Nb2ZrSiO8 (Pmm2)

Nb2ZrSiO8 was modelled from Hf2ZrTiO8 (Pmm2; itself made from HfO2 by substitution) by replacing Hf by Nb, then replacing Ti by Si.

How was it computed?
Structure relaxed by PBEsol in the program VASP. Relaxed separately: the machine-learned potential PET-OMat-S.

Computing times, on virtual CPUs of a shared server
Method | k-points | One run
PBEsol (VASP) | 9×9×3 | 78 s on 4 CPUs
PET-OMat-S | n/a | under 1 s on 1 CPU
One run is the wall time to compute the 12-atom cell from scratch, at fixed geometry with those k-points, plus any analysis of its bands, orbitals and charges, which differs between methods.

A machine-learned potential finds that this structure, once disturbed, distorts and gains at least 205 meV per atom. The density of states is a broadened average over interpolated bands, and can be 20% or more from the value at the Fermi level itself. The orbitals' densities at the program's own Fermi level add up to more than the PBEsol density of states. Two such values in three are over 10% too low, and some by half.

Where are the atoms?
The crystal is orthorhombic, Pmm2 (No. 25), with a = 3.420 Å, b = 3.493 Å, c = 10.336 Å. Its sites are O 1b (0, 1/2, 0.3459), 1c (1/2, 0, 0.4054), 1c (1/2, 0, 0.1589), 1b (0, 1/2, 0.0840), 1b (0, 1/2, 0.8500), 1c (1/2, 0, 0.9230), 1c (1/2, 0, 0.6508), 1b (0, 1/2, 0.5907); Si 1a (0, 0, 0.9987); Zr 1d (1/2, 1/2, 0.7539); Nb 1d (1/2, 1/2, 0.2387), 1a (0, 0, 1/2).

What does the calculation predict?
Property | PBEsol | PET-OMat-S
Formation energy (eV/atom) | −2.579 | n/a
Volume per atom (Å³) | 10.29 | 10.89
Density of states within 0.4 eV of E_F (states/eV per atom) | 0.45 | n/a

It has no band gap in PBEsol, and the states at the Fermi level are mainly Nb d.

What is known of its stability?
At 0 K, PET-OMat-S finds it unstable, with imaginary vibration at the zone centre (down to 234i cm⁻¹).